Relaxed structures: Al6PAs3Sb2

Biaxial strain was applied to Al6PAs3Sb2 in the (10-10) plane. Positive strain is tensile. Indices refer to the conventional cell of the ordered crystal (P3m1). The atoms and the rest of the lattice relaxed, so that the only stress is the imposed one.

Al6PAs3Sb2 (P3m1), -0.8% biaxial strain in the (10-10) plane, relaxed in PBE (VASP):
{"group": "Cm", "cell": {"a": 7.19, "b": 4.098, "c": 20.276, "beta": 90.01}, "sites": [["Al", "2a", 0.0001, 0, 0.1581], ["Al", "2a", 0.0001, 0, 0.8242], ["Al", "2a", 0.0005, 0, 0.5025], ["Al", "2a", 0.1661, 0.5, 0.0077], ["Al", "2a", 0.1661, 0.5, 0.3418], ["Al", "2a", 0.1663, 0.5, 0.6637], ["As", "2a", 0.1685, 0.5, 0.5412], ["As", "2a", 0.4982, 0.5, 0.3801], ["As", "2a", 0.4984, 0.5, 0.7021], ["P", "2a", 0.4985, 0.5, 0.0406], ["Sb", "2a", 0.1686, 0.5, 0.2101], ["Sb", "2a", 0.1686, 0.5, 0.8758]]}

Al6PAs3Sb2 (P3m1), +0.8% biaxial strain in the (10-10) plane, relaxed in PBE (VASP):
{"group": "Cm", "cell": {"a": 7.12, "b": 4.164, "c": 20.603, "beta": 90.01}, "sites": [["Al", "2a", 0.0001, 0, 0.158], ["Al", "2a", 0.0001, 0, 0.8241], ["Al", "2a", 0.0004, 0, 0.5022], ["Al", "2a", 0.3328, 0, 0.0072], ["Al", "2a", 0.3329, 0, 0.3413], ["Al", "2a", 0.3331, 0, 0.6634], ["As", "2a", 0.335, 0, 0.5416], ["As", "2a", 0.4983, 0.5, 0.3804], ["As", "2a", 0.4985, 0.5, 0.7026], ["P", "2a", 0.4986, 0.5, 0.0412], ["Sb", "2a", 0.3351, 0, 0.2101], ["Sb", "2a", 0.3351, 0, 0.8759]]}

Al6PAs3Sb2 (P3m1), +1.6% biaxial strain in the (10-10) plane, relaxed in PBE (VASP):
{"group": "Cm", "cell": {"a": 7.087, "b": 4.197, "c": 20.766, "beta": 90.01}, "sites": [["Al", "2a", 0, 0, 0.824], ["Al", "2a", 0, 0, 0.1579], ["Al", "2a", 0.0008, 0, 0.5021], ["Al", "2a", 0.3323, 0, 0.0071], ["Al", "2a", 0.3325, 0, 0.3411], ["Al", "2a", 0.3328, 0, 0.6633], ["As", "2a", 0.3367, 0, 0.5418], ["As", "2a", 0.4968, 0.5, 0.3805], ["As", "2a", 0.4971, 0.5, 0.7028], ["P", "2a", 0.4973, 0.5, 0.0414], ["Sb", "2a", 0.3368, 0, 0.8759], ["Sb", "2a", 0.3368, 0, 0.2101]]}

Al6PAs3Sb2 (P3m1), +1.6% biaxial strain in the (10-10) plane, other dimensions held, relaxed in PBE (VASP):
{"group": "Cm", "cell": {"a": 7.154, "b": 4.197, "c": 20.766, "beta": 90.0}, "sites": [["Al", "2a", 0, 0, 0.8419], ["Al", "2a", 0.0006, 0, 0.4978], ["Al", "2a", 0.3327, 0, 0.9929], ["Al", "2a", 0.3329, 0, 0.6588], ["Al", "2a", 0.333, 0, 0.3366], ["Al", "2a", 0.5, 0.5, 0.1758], ["As", "2a", 0.3354, 0, 0.4583], ["As", "2a", 0.4981, 0.5, 0.6196], ["As", "2a", 0.4982, 0.5, 0.2973], ["P", "2a", 0.4984, 0.5, 0.9586], ["Sb", "2a", 0.3354, 0, 0.1243], ["Sb", "2a", 0.3354, 0, 0.7901]]}
